Relaxed structures: In2GaSb3

In In2GaSb3, one Ga atom in 4 was replaced by Mg or Sn. All runs used one cell of 24 atoms, in which the atoms and the lattice relaxed.

Mg substituting for Ga in In2GaSb3 (P3m1), 1 in 4, relaxed in r2SCAN:
{"group": "P3m1", "cell": {"a": 9.104, "c": 11.17}, "sites": [["Ga", "3d", 0.006, 0.503, 0.3373], ["In", "1b", "1/3", "2/3", 0.0116], ["In", "1c", "2/3", "1/3", 0.6556], ["In", "3d", 0.1693, 0.3386, 0.6596], ["In", "3d", 0.3325, 0.1663, 0.001], ["Mg", "1a", 0, 0, 0.3361], ["Sb", "1a", 0, 0, 0.0871], ["Sb", "1b", "1/3", "2/3", 0.7591], ["Sb", "1c", "2/3", "1/3", 0.4024], ["Sb", "3d", 0.1704, 0.3407, 0.4072], ["Sb", "3d", 0.3344, 0.1672, 0.7475], ["Sb", "3d", 0.5013, 0.0026, 0.0968]]}

Mg substituting for Ga in In2GaSb3 (P3m1), 1 in 4, relaxed in PBEsol:
{"group": "P3m1", "cell": {"a": 9.056, "c": 11.108}, "sites": [["Ga", "3d", 0.0055, 0.5028, 0.3376], ["In", "1b", "1/3", "2/3", 0.0123], ["In", "1c", "2/3", "1/3", 0.6552], ["In", "3d", 0.1695, 0.339, 0.6595], ["In", "3d", 0.3324, 0.1662, 0.0006], ["Mg", "1a", 0, 0, 0.3372], ["Sb", "1a", 0, 0, 0.0876], ["Sb", "1b", "1/3", "2/3", 0.7596], ["Sb", "1c", "2/3", "1/3", 0.4019], ["Sb", "3d", 0.1705, 0.3409, 0.407], ["Sb", "3d", 0.3343, 0.1671, 0.7472], ["Sb", "3d", 0.5015, 0.0031, 0.0968]]}

Sn substituting for Ga in In2GaSb3 (P3m1), 1 in 4, relaxed in r2SCAN:
{"group": "P3m1", "cell": {"a": 9.188, "c": 11.156}, "sites": [["Ga", "3d", 0.5018, 0.0036, 0.3328], ["In", "1b", "1/3", "2/3", 0.0078], ["In", "1c", "2/3", "1/3", 0.6597], ["In", "3d", 0.1678, 0.3355, 0.6635], ["In", "3d", 0.3372, 0.1686, 0.0031], ["Sb", "1a", 0, 0, 0.0839], ["Sb", "1b", "1/3", "2/3", 0.7541], ["Sb", "1c", "2/3", "1/3", 0.4053], ["Sb", "3d", 0.1764, 0.3528, 0.4082], ["Sb", "3d", 0.334, 0.167, 0.7484], ["Sb", "3d", 0.5, 0, 0.0938], ["Sn", "1a", 0, 0, 0.3398]]}

Sn substituting for Ga in In2GaSb3 (P3m1), 1 in 4, relaxed in PBEsol:
{"group": "P3m1", "cell": {"a": 9.135, "c": 11.101}, "sites": [["Ga", "3d", 0.5021, 0.0041, 0.3327], ["In", "1b", "1/3", "2/3", 0.0075], ["In", "1c", "2/3", "1/3", 0.66], ["In", "3d", 0.1677, 0.3354, 0.6634], ["In", "3d", 0.3371, 0.1686, 0.003], ["Sb", "1a", 0, 0, 0.084], ["Sb", "1b", "1/3", "2/3", 0.754], ["Sb", "1c", "2/3", "1/3", 0.4058], ["Sb", "3d", 0.1766, 0.3533, 0.4083], ["Sb", "3d", 0.3339, 0.167, 0.7485], ["Sb", "3d", 0.5, 0, 0.0937], ["Sn", "1a", 0, 0, 0.3402]]}
